Pt3Co4Ni (Pm)

Pt3Co4Ni was derived from Rh3Co4Ni (Pm; itself made from Co by substitution) by replacing Rh by Pt.

Method
The geometry is from PBEsol (Quantum ESPRESSO, 45 Ry cutoff) under symmetry constraints. Single-point runs followed with r2SCAN (VASP). Values from the machine-learned potential MACE-MPA-0 follow a separate relaxation.

Computing times, on virtual CPUs of a shared Intel Xeon server
Method | k-points | One run
PBEsol (Quantum ESPRESSO) | 7×14×5 | 7.5 min on 16 CPUs
r2SCAN (VASP) | 7×14×5 | not given
MACE-MPA-0 | n/a | under 1 s on 1 CPU
PBEsol+DMFT (w2dynamics) | 14×8×6 | not given
One run is the wall time to compute the 8-atom cell from scratch, at fixed geometry with those k-points, plus any analysis of its bands, orbitals and charges, which differs between methods. DMFT's k-points and times are for primitive cells, which can have fewer atoms, and one run covers its bands and all the iterations of its loop.

The density of states is a broadened average over interpolated bands, and can be 20% or more from the value at the Fermi level itself. The spins were started parallel, and another order may lie lower.

Structure
The crystal is monoclinic, Pm (No. 6), with a = 5.216 Å, b = 2.627 Å, c = 7.212 Å, β = 90.2°. Its sites are Co 1a (0.024, 0, 0.502), 1a (0.471, 0, 0.501), 1b (0.252, 1/2, 0.742), 1a (0.500, 0, 0.998); Ni 1b (0.253, 1/2, 0.258); Pt 1a (0.019, 0, 0.999), 1b (0.741, 1/2, 0.264), 1b (0.740, 1/2, 0.735).

Properties
Property | Method and value
Formation energy (eV/atom) | PBEsol gives −0.038, MACE-MPA-0 gives −0.049
Spin moment per atom (μB) | PBEsol gives 1.12, r2SCAN gives 1.20
Volume per atom (Å³) | PBEsol gives 12.35, MACE-MPA-0 gives 13.01
Bulk modulus (GPa) | MACE-MPA-0 gives 226
Density of states at E_F (states/eV per atom) | PBEsol gives 1.04, r2SCAN gives 0.81

It has no band gap in PBEsol, and the states at the Fermi level are mainly Co d. Dynamical mean-field theory (PBEsol+DMFT in w2dynamics; U = 7.3 eV and J = 0.88 eV on Co d; U = 8.5 eV and J = 0.93 eV on Ni d) describes the paramagnet at 600 K. Such results depend on U and J. The paramagnet is a metal whose quasiparticles are damped, so its mass enhancement is rough. It has a mass enhancement of 2.7 and unscreened d moments of up to 1.3 μB.

Stability
At 0 K, MACE-MPA-0 finds no imaginary vibration in a supercell of 64 atoms.